Relaxed structures: In3GaSe3S

Shear strain was applied to In3GaSe3S between [1-100] and [0001]. The strain is the decrease of the right angle between them, in hundredths of a radian. Indices refer to the conventional cell of the ordered crystal (R3m). Only the atoms relaxed in the strained cells.

In3GaSe3S (R3m), relaxed in rVV10 (our DFT code):
{"group": "R3m", "cell": {"a": 4.007, "c": 49.266}, "sites": [["Ga", "3a", 0, 0, 0.5004], ["In", "3a", 0, 0, 0.0554], ["In", "3a", 0, 0, 0.5544], ["In", "3a", 0, 0, 0.9979], ["S", "3a", 0, 0, 0.3079], ["Se", "3a", 0, 0, 0.416], ["Se", "3a", 0, 0, 0.811], ["Se", "3a", 0, 0, 0.9148]]}

In3GaSe3S (R3m), relaxed in optB86b-vdW (VASP):
{"group": "R3m", "cell": {"a": 3.939, "c": 49.428}, "sites": [["Ga", "3a", 0, 0, 0.5007], ["In", "3a", 0, 0, 0.055], ["In", "3a", 0, 0, 0.5539], ["In", "3a", 0, 0, 0.9984], ["S", "3a", 0, 0, 0.3082], ["Se", "3a", 0, 0, 0.4156], ["Se", "3a", 0, 0, 0.8114], ["Se", "3a", 0, 0, 0.9145]]}

In3GaSe3S (R3m), relaxed in HSE06+D3(BJ) (our DFT code):
{"group": "R3m", "cell": {"a": 3.879, "c": 48.351}, "sites": [["Ga", "3a", 0, 0, 0.5004], ["In", "3a", 0, 0, 0.0553], ["In", "3a", 0, 0, 0.5542], ["In", "3a", 0, 0, 0.9981], ["S", "3a", 0, 0, 0.308], ["Se", "3a", 0, 0, 0.4159], ["Se", "3a", 0, 0, 0.8111], ["Se", "3a", 0, 0, 0.9147]]}

In3GaSe3S (R3m), relaxed in rev-vdW-DF2 (CP2K):
{"group": "R3m", "cell": {"a": 3.971, "c": 49.634}, "sites": [["Ga", "3a", 0, 0, 0.5007], ["In", "3a", 0, 0, 0.0551], ["In", "3a", 0, 0, 0.5541], ["In", "3a", 0, 0, 0.9982], ["S", "3a", 0, 0, 0.308], ["Se", "3a", 0, 0, 0.4157], ["Se", "3a", 0, 0, 0.8113], ["Se", "3a", 0, 0, 0.9146]]}

In3GaSe3S (R3m), +1.5% shear strain between [1-100] and [0001], relaxed in r2SCAN+D3(BJ) (our DFT code):
{"group": "Cm", "cell": {"a": 6.78, "b": 3.914, "c": 16.692, "beta": 96.92}, "sites": [["Ga", "2a", 0.497, 0, 0.4969], ["In", "2a", 0.447, 0.5, 0.8358], ["In", "2a", 0.4485, 0, 0.3392], ["In", "2a", 0.4992, 0.5, 0.004], ["S", "2a", 0.1863, 0.5, 0.0727], ["Se", "2a", 0.0898, 0.5, 0.756], ["Se", "2a", 0.0913, 0, 0.2597], ["Se", "2a", 0.1833, 0, 0.5627]]}

In3GaSe3S (R3m), +1.5% shear strain between [1-100] and [0001], relaxed in rVV10 (our DFT code):
{"group": "Cm", "cell": {"a": 6.941, "b": 4.007, "c": 16.55, "beta": 97.18}, "sites": [["Ga", "2a", 0.4976, 0, 0.4989], ["In", "2a", 0.0006, 0, 0.0064], ["In", "2a", 0.4463, 0.5, 0.8338], ["In", "2a", 0.4471, 0, 0.3367], ["S", "2a", 0.1882, 0.5, 0.0764], ["Se", "2a", 0.0884, 0.5, 0.7521], ["Se", "2a", 0.0893, 0, 0.2555], ["Se", "2a", 0.1847, 0, 0.567]]}

In3GaSe3S (R3m), +1.5% shear strain between [1-100] and [0001], relaxed in HSE06+D3(BJ) (our DFT code):
{"group": "Cm", "cell": {"a": 6.719, "b": 3.879, "c": 16.239, "beta": 97.07}, "sites": [["Ga", "2a", 0.4975, 0, 0.4988], ["In", "2a", 0.0009, 0, 0.0057], ["In", "2a", 0.4464, 0.5, 0.8342], ["In", "2a", 0.4469, 0, 0.3375], ["S", "2a", 0.1886, 0.5, 0.0761], ["Se", "2a", 0.0885, 0.5, 0.7522], ["Se", "2a", 0.0891, 0, 0.2559], ["Se", "2a", 0.1844, 0, 0.5666]]}

In3GaSe3S (R3m), +1.5% shear strain between [1-100] and [0001], relaxed in rev-vdW-DF2 (CP2K):
{"group": "Cm", "cell": {"a": 6.879, "b": 3.972, "c": 16.663, "beta": 97.05}, "sites": [["Ga", "2a", 0.4952, 0, 0.4979], ["In", "2a", 0.0018, 0, 0.0053], ["In", "2a", 0.4463, 0, 0.3377], ["In", "2a", 0.4482, 0.5, 0.8347], ["S", "2a", 0.1895, 0.5, 0.0759], ["Se", "2a", 0.0886, 0, 0.2563], ["Se", "2a", 0.0903, 0.5, 0.753], ["Se", "2a", 0.1824, 0, 0.5662]]}

In3GaSe3S (R3m), +3% shear strain between [1-100] and [0001], relaxed in r2SCAN+D3(BJ) (our DFT code):
{"group": "Cm", "cell": {"a": 6.781, "b": 3.914, "c": 16.66, "beta": 96.07}, "sites": [["Ga", "2a", 0.494, 0, 0.4968], ["In", "2a", 0.4498, 0.5, 0.8359], ["In", "2a", 0.4499, 0, 0.3391], ["In", "2a", 0.4976, 0.5, 0.004], ["S", "2a", 0.1823, 0.5, 0.0727], ["Se", "2a", 0.0954, 0.5, 0.756], ["Se", "2a", 0.0955, 0, 0.2596], ["Se", "2a", 0.1779, 0, 0.5626]]}

In3GaSe3S (R3m), +3% shear strain between [1-100] and [0001], relaxed in rVV10 (our DFT code):
{"group": "Cm", "cell": {"a": 6.941, "b": 4.007, "c": 16.517, "beta": 96.33}, "sites": [["Ga", "2a", 0.4953, 0, 0.4989], ["In", "2a", 0.4485, 0.5, 0.8338], ["In", "2a", 0.4489, 0, 0.3367], ["In", "2a", 0.4988, 0.5, 0.0064], ["S", "2a", 0.1839, 0.5, 0.0764], ["Se", "2a", 0.0933, 0.5, 0.7522], ["Se", "2a", 0.0937, 0, 0.2555], ["Se", "2a", 0.18, 0, 0.5669]]}

In3GaSe3S (R3m), +3% shear strain between [1-100] and [0001], relaxed in HSE06+D3(BJ) (our DFT code):
{"group": "Cm", "cell": {"a": 6.719, "b": 3.879, "c": 16.207, "beta": 96.22}, "sites": [["Ga", "2a", 0.4951, 0, 0.4988], ["In", "2a", 0.4481, 0, 0.3374], ["In", "2a", 0.4486, 0.5, 0.8343], ["In", "2a", 0.4996, 0.5, 0.0057], ["S", "2a", 0.1848, 0.5, 0.0761], ["Se", "2a", 0.093, 0, 0.2558], ["Se", "2a", 0.0934, 0.5, 0.7522], ["Se", "2a", 0.1797, 0, 0.5666]]}

In3GaSe3S (R3m), +3% shear strain between [1-100] and [0001], relaxed in rev-vdW-DF2 (CP2K):
{"group": "Cm", "cell": {"a": 6.88, "b": 3.972, "c": 16.63, "beta": 96.2}, "sites": [["Ga", "2a", 0.4951, 0, 0.4978], ["In", "2a", 0.4479, 0, 0.3377], ["In", "2a", 0.4494, 0.5, 0.8347], ["In", "2a", 0.499, 0.5, 0.0053], ["S", "2a", 0.1842, 0.5, 0.0758], ["Se", "2a", 0.0929, 0, 0.2564], ["Se", "2a", 0.0943, 0.5, 0.753], ["Se", "2a", 0.1795, 0, 0.5662]]}

In3GaSe3S (R3m), +4.5% shear strain between [1-100] and [0001], relaxed in r2SCAN+D3(BJ) (our DFT code):
{"group": "Cm", "cell": {"a": 6.782, "b": 3.914, "c": 16.628, "beta": 95.23}, "sites": [["Ga", "2a", 0.4907, 0, 0.4968], ["In", "2a", 0.4514, 0, 0.3391], ["In", "2a", 0.453, 0.5, 0.8359], ["In", "2a", 0.4958, 0.5, 0.004], ["S", "2a", 0.178, 0.5, 0.0728], ["Se", "2a", 0.0998, 0, 0.2596], ["Se", "2a", 0.1014, 0.5, 0.7561], ["Se", "2a", 0.1722, 0, 0.5626]]}

In3GaSe3S (R3m), +4.5% shear strain between [1-100] and [0001], relaxed in rVV10 (our DFT code):
{"group": "Cm", "cell": {"a": 6.942, "b": 4.007, "c": 16.485, "beta": 95.48}, "sites": [["Ga", "2a", 0.4929, 0, 0.4989], ["In", "2a", 0.4509, 0.5, 0.8338], ["In", "2a", 0.451, 0, 0.3367], ["In", "2a", 0.4964, 0.5, 0.0064], ["S", "2a", 0.1791, 0.5, 0.0763], ["Se", "2a", 0.0984, 0.5, 0.7522], ["Se", "2a", 0.0985, 0, 0.2556], ["Se", "2a", 0.1751, 0, 0.5669]]}

In3GaSe3S (R3m), +4.5% shear strain between [1-100] and [0001], relaxed in optB86b-vdW (VASP):
{"group": "Cm", "cell": {"a": 6.824, "b": 3.939, "c": 16.535, "beta": 95.32}, "sites": [["Ga", "2a", 0.4912, 0, 0.4977], ["In", "2a", 0.4502, 0, 0.3382], ["In", "2a", 0.4524, 0.5, 0.8351], ["In", "2a", 0.4971, 0.5, 0.0049], ["S", "2a", 0.1798, 0.5, 0.0755], ["Se", "2a", 0.098, 0, 0.2566], ["Se", "2a", 0.1001, 0.5, 0.7532], ["Se", "2a", 0.1733, 0, 0.5658]]}

In3GaSe3S (R3m), +4.5% shear strain between [1-100] and [0001], relaxed in HSE06+D3(BJ) (our DFT code):
{"group": "Cm", "cell": {"a": 6.72, "b": 3.879, "c": 16.175, "beta": 95.37}, "sites": [["Ga", "2a", 0.4922, 0, 0.4987], ["In", "2a", 0.4495, 0, 0.3374], ["In", "2a", 0.4513, 0.5, 0.8343], ["In", "2a", 0.4981, 0.5, 0.0058], ["S", "2a", 0.1808, 0.5, 0.0761], ["Se", "2a", 0.0972, 0, 0.2558], ["Se", "2a", 0.0989, 0.5, 0.7523], ["Se", "2a", 0.1744, 0, 0.5665]]}

In3GaSe3S (R3m), +4.5% shear strain between [1-100] and [0001], relaxed in rev-vdW-DF2 (CP2K):
{"group": "Cm", "cell": {"a": 6.881, "b": 3.972, "c": 16.598, "beta": 95.36}, "sites": [["Ga", "2a", 0.4881, 0, 0.4977], ["In", "2a", 0.4481, 0, 0.3376], ["In", "2a", 0.4549, 0.5, 0.8349], ["In", "2a", 0.4999, 0.5, 0.0054], ["S", "2a", 0.1827, 0.5, 0.076], ["Se", "2a", 0.0958, 0, 0.2562], ["Se", "2a", 0.1025, 0.5, 0.7532], ["Se", "2a", 0.1704, 0, 0.566]]}
